Computed properties of Sc4Rh4TeS3 (P-43m)

Sc4Rh4TeS3 was derived from ScRhTe (F-43m) by replacing 75% of the Te by S in an ordered pattern.

The geometry is from r2SCAN (our DFT code, 500 eV cutoff) under symmetry constraints. Single-point runs followed with the hybrid HSE06 (VASP). Values from PBEsol (our DFT code) follow a separate relaxation.

Computing times, on virtual CPUs of a shared Intel Xeon server
Method | k-points | One run
r2SCAN (our DFT code) | 4×4×4 | 1.8 min on 1 CPU
PBEsol (our DFT code) | 4×4×4 | 54 s on 1 CPU
r2SCAN+D3(BJ)-ATM (our DFT code) | 4×4×4 | 49 s on 1 CPU
HSE06 (VASP) | 2×2×2 | not given
HSE12 (VASP) | 2×2×2 | not given
One run is the wall time to compute the 12-atom cell from scratch, at fixed geometry with those k-points, plus any analysis of its bands, orbitals and charges, which differs between methods.

Spin-orbit coupling is left out of the properties listed below, though the crystal holds Te. The formation energy's elemental references include the S8 molecule.

Band gap (eV): r2SCAN gives 0.02, HSE06 gives 0.35, PBEsol gives 0.00
Formation energy (eV/atom): r2SCAN gives −1.143, PBEsol gives −1.042
Volume per atom (Å³): r2SCAN gives 18.07, PBEsol gives 17.65
Bulk modulus (GPa): PBEsol gives 129
Shear modulus (GPa): PBEsol gives 39
Debye temperature from elasticity (K): PBEsol gives 319

The r2SCAN gap is so narrow that the bands may be crossed or inverted.

At 0 K, r2SCAN finds no imaginary vibration at the zone centre. Its r2SCAN energy of mixing from ScRhTe and ScRhS in the F-43m structure is +40 meV/atom.

The crystal is cubic (P-43m). Its primitive cell in extended XYZ format, in Å:
12
Lattice="-4.2483 -4.2483 0 4.2483 -4.2483 0 0 0 6.008" pbc="T T T"
Sc 0 0 0
Sc 2.124 -2.124 3.004
Sc -2.124 -2.124 3.004
Sc 0 -4.248 0
Rh 0 -6.334 4.533
Rh -2.086 -4.248 1.475
Rh 2.086 -4.248 1.475
Rh 0 -2.162 4.533
S 0 -4.248 3.004
S -2.124 -2.124 0
S 2.124 -2.124 0
Te 0 0 3.004